Relaxed structures: Pb7Se5Te2

In Pb7Se5Te2, one Pb atom in 21 (site 1 of 4) was replaced by Ga, In or Bi. All runs used one cell of 42 atoms, in which the atoms and the lattice relaxed.

Pb7Se5Te2 (C2/m), relaxed in PBEsol:
{"group": "C2/m", "cell": {"a": 7.584, "b": 4.384, "c": 25.183, "beta": 95.83}, "sites": [["Pb", "2a", 0, 0, 0], ["Pb", "4i", 0.0687, 0.5, 0.7068], ["Pb", "4i", 0.1437, 0, 0.431], ["Pb", "4i", 0.2189, 0.5, 0.1558], ["Se", "2d", 0, 0.5, 0.5], ["Se", "4i", 0.0749, 0, 0.2239], ["Se", "4i", 0.2126, 0, 0.6382], ["Te", "4i", 0.1406, 0.5, 0.9223]]}

Ga substituting for Pb (site 1 of 4) in Pb7Se5Te2 (C2/m), 1 in 21, relaxed in PBEsol:
42
Lattice="6.5391 -3.7799 0.0016 -0.0039 7.553 0.0016 2.1875 1.263 24.9684" pbc="T T T"
Te 6.531 -1.258 1.902
Te 4.362 2.518 1.901
Te 2.176 6.286 1.902
Pb 2.179 1.258 3.869
Pb 6.535 1.256 3.885
Pb 4.355 5.031 3.885
Se 4.358 -0.001 5.584
Se 2.178 3.774 5.584
Se 6.534 3.772 5.586
Pb 6.54 -1.262 7.344
Pb 2.177 6.295 7.344
Pb 4.359 2.517 7.353
Se 2.178 1.258 9.063
Se 6.54 1.253 9.062
Se 4.355 5.037 9.062
Pb 4.363 0.008 10.827
Pb 2.188 3.775 10.827
Pb 6.534 3.773 10.829
Se 6.542 -1.265 12.53
Se 2.175 6.298 12.53
Se 4.36 2.517 12.569
Pb 2.152 1.242 14.319
Pb 6.571 1.243 14.309
Pb 4.362 5.069 14.309
Se 4.364 0.131 16.034
Se 2.296 3.714 16.034
Se 6.427 3.711 16.031
Pb 6.544 -1.254 17.654
Ga 4.367 2.521 17.679
Pb 2.186 6.294 17.654
Se 2.311 1.334 19.268
Se 6.423 1.331 19.262
Se 4.364 4.897 19.262
Pb 4.367 -0.037 20.993
Pb 2.152 3.8 20.993
Pb 6.584 3.801 20.983
Te 4.367 2.522 22.912
Te 6.55 -1.26 22.978
Te 2.184 6.302 22.978
Pb 2.198 1.269 24.917
Pb 6.537 1.264 24.921
Pb 4.364 5.029 24.921

Ga substituting for Pb (site 1 of 4) in Pb7Se5Te2 (C2/m), 1 in 21, relaxed in r2SCAN (doubtful: this method may have relaxed the cell to another structure than the given one):
42
Lattice="6.6522 -3.8156 0.0124 0.0217 7.6688 0.0124 2.2956 1.3254 25.3134" pbc="T T T"
Pb 4.446 0.008 0.012
Pb 2.23 3.846 0.012
Te 6.615 -1.285 1.932
Te 4.409 2.545 1.943
Te 2.194 6.372 1.932
Pb 2.235 1.29 3.952
Pb 6.669 1.297 3.965
Pb 4.458 5.127 3.965
Se 4.397 -0.011 5.643
Se 2.189 3.813 5.643
Se 6.629 3.827 5.66
Pb 6.693 -1.238 7.461
Pb 4.492 2.593 7.464
Pb 2.274 6.416 7.461
Se 2.18 1.258 9.155
Se 6.63 1.284 9.163
Se 4.427 5.1 9.163
Pb 4.511 0.046 10.975
Pb 2.295 3.884 10.975
Pb 6.754 3.9 10.985
Se 6.649 -1.27 12.682
Se 4.398 2.539 12.671
Se 2.225 6.393 12.682
Pb 6.785 1.311 14.508
Pb 2.379 1.373 14.498
Pb 4.528 5.22 14.508
Se 4.469 0.029 16.165
Se 2.259 3.855 16.165
Se 6.582 3.8 16.28
Pb 6.807 -1.156 17.907
Pb 2.402 6.473 17.907
Ga 4.918 2.839 18.076
Se 6.584 1.407 19.548
Se 4.51 4.998 19.548
Se 2.286 1.32 19.606
Pb 4.5 0.084 21.338
Pb 2.323 3.855 21.338
Pb 6.833 3.945 21.37
Te 6.683 -1.221 23.313
Te 4.462 2.576 23.27
Te 2.284 6.398 23.313
Pb 8.955 5.17 25.303

In substituting for Pb (site 1 of 4) in Pb7Se5Te2 (C2/m), 1 in 21, relaxed in PBEsol:
42
Lattice="6.5646 -3.7969 0.0012 -0.0058 7.5836 0.0012 2.1933 1.2663 24.934" pbc="T T T"
Te 6.553 -1.262 1.924
Te 4.38 2.529 1.917
Te 2.184 6.306 1.924
Pb 2.188 1.263 3.871
Pb 6.559 1.262 3.886
Pb 4.372 5.049 3.886
Se 4.371 -0.005 5.593
Se 2.181 3.788 5.593
Se 6.564 3.79 5.595
Pb 6.563 -1.269 7.323
Pb 4.373 2.525 7.317
Pb 2.182 6.318 7.323
Se 2.187 1.263 9.053
Se 6.562 1.256 9.056
Se 4.369 5.055 9.056
Pb 4.375 0.009 10.77
Pb 2.196 3.784 10.77
Pb 6.548 3.781 10.774
Se 6.566 -1.272 12.501
Se 4.375 2.526 12.547
Se 2.181 6.323 12.501
Pb 2.161 1.247 14.223
Pb 6.583 1.247 14.214
Pb 4.371 5.077 14.214
Se 4.377 0.094 15.989
Se 2.27 3.744 15.989
Se 6.488 3.746 15.98
Pb 6.566 -1.261 17.616
In 4.379 2.529 17.604
Pb 2.19 6.317 17.616
Se 2.278 1.315 19.287
Se 6.481 1.316 19.276
Se 4.381 4.955 19.276
Pb 4.385 -0.025 21.007
Pb 2.171 3.81 21.007
Pb 6.599 3.81 20.995
Te 4.382 2.53 22.915
Te 6.574 -1.268 22.978
Te 2.189 6.328 22.978
Pb 2.213 1.278 24.906
Pb 6.559 1.269 24.909
Pb 4.378 5.045 24.909

In substituting for Pb (site 1 of 4) in Pb7Se5Te2 (C2/m), 1 in 21, relaxed in r2SCAN:
42
Lattice="6.6495 -3.8429 0.0013 -0.0033 7.6801 0.0013 2.2226 1.2832 25.2672" pbc="T T T"
Te 4.44 2.563 1.949
Te 6.647 -1.275 1.953
Te 2.219 6.394 1.953
Pb 2.214 1.278 3.913
Pb 6.644 1.278 3.921
Pb 4.429 5.115 3.921
Se 4.436 0.001 5.671
Se 2.218 3.841 5.671
Se 6.655 3.843 5.673
Pb 6.643 -1.287 7.41
Pb 4.426 2.555 7.405
Pb 2.207 6.396 7.41
Se 2.225 1.284 9.178
Se 6.655 1.278 9.181
Se 4.434 5.125 9.181
Pb 4.424 -0.002 10.906
Pb 2.211 3.832 10.906
Pb 6.634 3.83 10.913
Se 6.659 -1.284 12.675
Se 4.442 2.565 12.716
Se 2.217 6.408 12.675
Pb 2.188 1.263 14.41
Pb 6.648 1.268 14.398
Pb 4.422 5.124 14.398
Se 4.441 0.096 16.212
Se 2.303 3.798 16.212
Se 6.585 3.802 16.198
Pb 6.642 -1.277 17.845
In 4.431 2.558 17.84
Pb 2.215 6.39 17.845
Se 6.576 1.336 19.544
Se 4.445 5.027 19.544
Se 2.31 1.333 19.559
Pb 4.438 -0.009 21.289
Pb 2.211 3.848 21.289
Pb 6.672 3.852 21.274
Te 4.443 2.565 23.238
Te 6.664 -1.279 23.291
Te 2.225 6.411 23.291
Pb 2.231 1.288 25.23
Pb 6.652 1.282 25.237
Pb 4.436 5.12 25.237

Bi substituting for Pb (site 1 of 4) in Pb7Se5Te2 (C2/m), 1 in 21, relaxed in PBEsol:
42
Lattice="6.5464 -3.7582 0.0148 0.0186 7.5485 0.0148 2.2737 1.3127 25.2492" pbc="T T T"
Pb 4.374 0.008 0.032
Pb 2.194 3.784 0.032
Pb 6.56 3.788 0.055
Te 6.559 -1.239 1.964
Te 4.381 2.529 1.962
Te 2.207 6.3 1.964
Pb 2.203 1.272 3.953
Pb 6.575 1.282 3.966
Pb 4.398 5.053 3.966
Se 4.388 0.022 5.659
Se 2.213 3.789 5.659
Se 6.582 3.8 5.673
Pb 6.58 -1.227 7.424
Pb 4.404 2.543 7.424
Pb 2.227 6.312 7.424
Se 2.217 1.28 9.151
Se 6.589 1.291 9.165
Se 4.413 5.061 9.165
Pb 4.407 0.028 10.891
Pb 2.227 3.802 10.891
Pb 6.607 3.815 10.9
Se 6.593 -1.215 12.654
Se 4.419 2.551 12.677
Se 2.244 6.317 12.654
Pb 2.235 1.291 14.35
Pb 6.607 1.301 14.372
Pb 4.43 5.072 14.372
Se 4.425 0.113 16.159
Se 2.31 3.775 16.159
Se 6.56 3.787 16.18
Pb 6.611 -1.209 17.861
Bi 4.433 2.559 17.861
Pb 2.259 6.33 17.861
Se 2.325 1.342 19.533
Se 6.563 1.351 19.556
Se 4.452 5.008 19.556
Pb 4.444 0.042 21.345
Pb 2.259 3.828 21.345
Pb 6.638 3.832 21.364
Te 4.457 2.573 23.249
Te 6.634 -1.196 23.281
Te 2.281 6.344 23.281

Bi substituting for Pb (site 1 of 4) in Pb7Se5Te2 (C2/m), 1 in 21, relaxed in r2SCAN:
42
Lattice="6.6354 -3.8087 0.0145 0.0193 7.6507 0.0145 2.302 1.329 25.5533" pbc="T T T"
Pb 4.438 0.007 0.038
Pb 2.225 3.84 0.038
Pb 6.645 3.837 0.066
Te 6.645 -1.258 1.981
Te 4.437 2.562 1.976
Te 2.233 6.383 1.981
Pb 2.237 1.292 4.006
Pb 6.67 1.302 4.018
Pb 4.463 5.125 4.018
Se 4.444 0.02 5.723
Se 2.239 3.839 5.723
Se 6.668 3.85 5.737
Pb 6.677 -1.237 7.521
Pb 4.475 2.584 7.524
Pb 2.267 6.401 7.521
Se 2.242 1.294 9.26
Se 6.675 1.308 9.272
Se 4.47 5.127 9.272
Pb 4.476 0.027 11.031
Pb 2.261 3.863 11.031
Pb 6.715 3.877 11.038
Se 6.677 -1.234 12.802
Se 4.471 2.581 12.829
Se 2.27 6.399 12.802
Pb 2.286 1.32 14.525
Pb 6.694 1.324 14.551
Pb 4.494 5.135 14.551
Se 4.477 0.115 16.349
Se 2.338 3.82 16.349
Se 6.629 3.827 16.376
Pb 6.704 -1.225 18.076
Bi 4.494 2.595 18.082
Pb 2.291 6.418 18.076
Se 2.36 1.363 19.746
Se 6.63 1.372 19.772
Se 4.503 5.056 19.772
Pb 4.501 0.049 21.613
Pb 2.294 3.874 21.613
Pb 6.715 3.877 21.635
Te 4.51 2.604 23.517
Te 6.715 -1.217 23.551
Te 2.304 6.424 23.551
